Relaxed structures: Hf2TiN3

Films of Hf2TiN3 with (001) faces were cut to different thicknesses. Each has the bulk's composition, and bare surfaces. Indices refer to the conventional cell of the ordered crystal (Immm). On the cubic axes of the simpler crystal in which Ti and Hf aren't told apart, (001) is of the type {110}. The in-plane lattice was held at the bulk's, and all atoms relaxed.

The (001) surface of Hf2TiN3 (Immm), 4.7 Å film, relaxed in PBE (Quantum ESPRESSO):
6
Lattice="4.4613 0 0 0 3.1619 0 0 0 16.1258" pbc="T T F"
N 0 1.581 6.612
Hf 2.231 1.581 6.556
Ti 0 0 8.063
N 2.231 0 8.063
N 0 1.581 9.514
Hf 2.231 1.581 9.57

The (001) surface of Hf2TiN3 (Immm), 9.4 Å film, relaxed in PBE (Quantum ESPRESSO):
12
Lattice="4.4613 0 0 0 3.1619 0 0 0 20.8489" pbc="T T F"
Hf 2.231 1.581 6.546
N 0 1.581 6.613
Ti 0 0 7.933
N 2.231 0 8.027
N 0 1.581 9.618
Hf 2.231 1.581 9.594
N 2.231 0 11.231
Hf 0 0 11.255
N 0 1.581 12.822
Ti 2.231 1.581 12.916
N 2.231 0 14.236
Hf 0 0 14.303

The (001) surface of Hf2TiN3 (Immm), 14.2 Å film, relaxed in PBE (Quantum ESPRESSO):
18
Lattice="4.4613 0 0 0 3.1619 0 0 0 25.5721" pbc="T T F"
Hf 2.231 1.581 6.537
N 0 1.581 6.623
Ti 0 0 7.922
N 2.231 0 8.013
N 0 1.581 9.615
Hf 2.231 1.581 9.593
Hf 0 0 11.243
N 2.231 0 11.223
N 0 1.581 12.786
Ti 2.231 1.581 12.786
Hf 0 0 14.329
N 2.231 0 14.349
N 0 1.581 15.957
Hf 2.231 1.581 15.979
N 2.231 0 17.559
Ti 0 0 17.65
N 0 1.581 18.949
Hf 2.231 1.581 19.035

The (001) surface of Hf2TiN3 (Immm), 18.9 Å film, relaxed in PBE (Quantum ESPRESSO):
24
Lattice="4.4613 0 0 0 3.1619 0 0 0 30.2952" pbc="T T F"
Hf 2.231 1.581 6.527
N 0 1.581 6.615
Ti 0 0 7.917
N 2.231 0 8.01
N 0 1.581 9.611
Hf 2.231 1.581 9.585
Hf 0 0 11.235
N 2.231 0 11.218
N 0 1.581 12.775
Ti 2.231 1.581 12.783
Hf 0 0 14.328
N 2.231 0 14.34
N 0 1.581 15.955
Hf 2.231 1.581 15.967
Ti 0 0 17.512
N 2.231 0 17.52
N 0 1.581 19.077
Hf 2.231 1.581 19.06
Hf 0 0 20.71
N 2.231 0 20.684
N 0 1.581 22.286
Ti 2.231 1.581 22.378
N 2.231 0 23.681
Hf 0 0 23.768
